Computed properties of Cu2InAlOSe3 (P1)

Cu2InAlOSe3 was built from Cu2InAlSSe3 (P1) by replacing S by O.

How was it computed?
We optimised the atoms and lattice with plane-wave r2SCAN in our DFT code. For comparison we relaxed it with PBEsol (our DFT code) and the machine-learned potential MACE-MPA-0+D3(BJ).

Computing times, on virtual CPUs of a shared AMD EPYC server
Method | k-points | One run
r2SCAN (our DFT code) | 5×5×5 | 2 min on 1 CPU
PBEsol (our DFT code) | 5×5×5 | 70 s on 1 CPU
r2SCAN+D3(BJ) (VASP) | 5×5×5 | not given
HLE17 (VASP) | 5×5×5 | not given
MACE-MPA-0+D3(BJ) | n/a | under 1 s on 1 CPU
One run is the wall time to compute the 8-atom cell from scratch, at fixed geometry with those k-points, plus any analysis of its bands, orbitals and charges, which differs between methods.

What does the calculation predict?
Property | r2SCAN | PBEsol | MACE-MPA-0+D3(BJ)
Band gap (eV) | 0.18 | n/a | n/a
Formation energy (eV/atom) | −0.818 | −0.670 | −0.718
Volume per atom (Å³) | 19.82 | 19.43 | 19.61
Bulk modulus (GPa) | n/a | 72 | 62
Shear modulus (GPa) | n/a | 23 | 20

The r2SCAN gap is so narrow that the bands may be crossed or inverted. HLE17 in the program VASP disagrees on the band gap, giving 0.58 eV. The hybrid HSE06 in our DFT code has no result, as it relaxes the crystal to another structure.

What is known of its stability?
At 0 K, r2SCAN finds no imaginary vibration at the zone centre.

Where are the atoms?
The crystal is triclinic (P1). Its primitive cell in JSON:
{"lattice_angstrom": [[5.4372, 0.0117, 0.0184], [-0.0035, 5.4306, -0.0012], [-2.6797, -2.7012, 5.3623]], "species": ["Al", "O", "Cu", "Cu", "Se", "Se", "Se", "In"], "fractional": [[0.4565, 0.4624, 0.0164], [0.3804, 0.3707, 0.2167], [0.0223, 0.0359, 0.0191], [0.2433, 0.6677, 0.4497], [0.1293, 0.6304, 0.7554], [0.5917, 0.0897, 0.7527], [0.8555, 0.831, 0.2272], [0.6872, 0.2537, 0.4722]]}